Relaxed structures: NiSi

The outermost plane of Si on both faces of a (001) film of NiSi was replaced by Al or Ge. The film has 12 atoms in its cell. They relaxed, at the in-plane lattice that an earlier step gave it.

A (001) film of NiSi, about 8 Å thick, relaxed in PBE (GPAW):
12
Lattice="5.1433 0 0 0 3.3914 0 0 0 20.4457" pbc="T T F"
Si 4.161 2.544 6.717
Ni 2.672 0.848 7.155
Ni 0.055 0.848 7.776
Si 1.628 2.544 8.29
Si 3.512 0.848 9.323
Ni 5.098 2.544 9.883
Ni 2.527 2.544 10.563
Si 0.94 0.848 11.123
Si 4.199 2.544 12.155
Ni 2.627 0.848 12.67
Ni 0.1 0.848 13.29
Si 1.589 2.544 13.729

A (001) film of NiSi, about 8 Å thick, with Al for the outermost Si, relaxed in PBE (GPAW):
12
Lattice="5.1433 0 0 0 3.3914 0 0 0 19.9379" pbc="T T F"
Al 4.216 2.544 6.378
Ni 2.603 0.848 6.879
Ni 0.105 0.848 7.608
Si 1.616 2.544 8.024
Si 3.492 0.848 9.028
Ni 5.093 2.544 9.66
Ni 2.521 2.544 10.278
Si 0.92 0.848 10.91
Si 4.188 2.544 11.914
Ni 2.676 0.848 12.33
Ni 0.031 0.848 13.059
Al 1.645 2.544 13.56

A (001) film of NiSi, about 8 Å thick, with Ge for the outermost Si, relaxed in PBE (GPAW):
12
Lattice="5.1433 0 0 0 3.3914 0 0 0 19.9379" pbc="T T F"
Ge 4.223 2.544 6.148
Ni 2.64 0.848 6.921
Ni 0.05 0.848 7.522
Si 1.604 2.544 8.024
Si 3.512 0.848 9.038
Ni 5.097 2.544 9.652
Ni 2.525 2.544 10.286
Si 0.94 0.848 10.899
Si 4.176 2.544 11.914
Ni 2.622 0.848 12.416
Ni 0.068 0.848 13.016
Ge 1.652 2.544 13.79
